Crystal record: BaSr2TiSn2O9 (P-3m1)

This crystal was built from BaSr2Ti3O9 (P-3m1; itself made from SrTiO3 by substitution) by replacing 66.7% of the Ti by Sn in an ordered pattern.

The geometry is from PBE (VASP, 520 eV cutoff) under symmetry constraints.

Computing times, on virtual CPUs of a shared server
Method | k-points | One run
PBE (VASP) | 5×5×4 | 3.3 min on 1 CPU
One run is the wall time to compute the 15-atom cell from scratch, at fixed geometry with those k-points, plus any analysis of its bands, orbitals and charges, which differs between methods.

data_BaSr2TiSn2O9
_symmetry_space_group_name_H-M 'P-3m1'
_symmetry_Int_Tables_number 164
_cell_length_a 5.765
_cell_length_b 5.765
_cell_length_c 7.076
_cell_angle_alpha 90
_cell_angle_beta 90
_cell_angle_gamma 120
loop_
_atom_site_label
_atom_site_fract_x
_atom_site_fract_y
_atom_site_fract_z
O1 0.1639 0.3278 0.3424
O2 0 0.5 0
Sn1 0.3333 0.6667 0.1719
Ti1 0 0 0.5
Sr1 0.6667 0.3333 0.3393
Ba1 0 0 0

Ti has 6 O at 1.98 Å; Sn has 6 O at 2.06 to 2.08 Å.

At 0 K, PBE finds it unstable, with imaginary vibration at the zone centre (down to 55i cm⁻¹).

Band gap (eV): PBE gives 2.55
Formation energy (eV/atom): PBE gives −2.506
Volume per atom (Å³): PBE gives 13.58
Bulk modulus (GPa): PBE gives 148
Harmonic-mean electron mass (m_e): PBE gives 0.359
Long-wavelength refractive index: PBE gives 2.21
Shear modulus (GPa): PBE gives 90
Debye temperature from elasticity (K): PBE gives 534

In PBE the gap is indirect; the valence edge is mainly O p.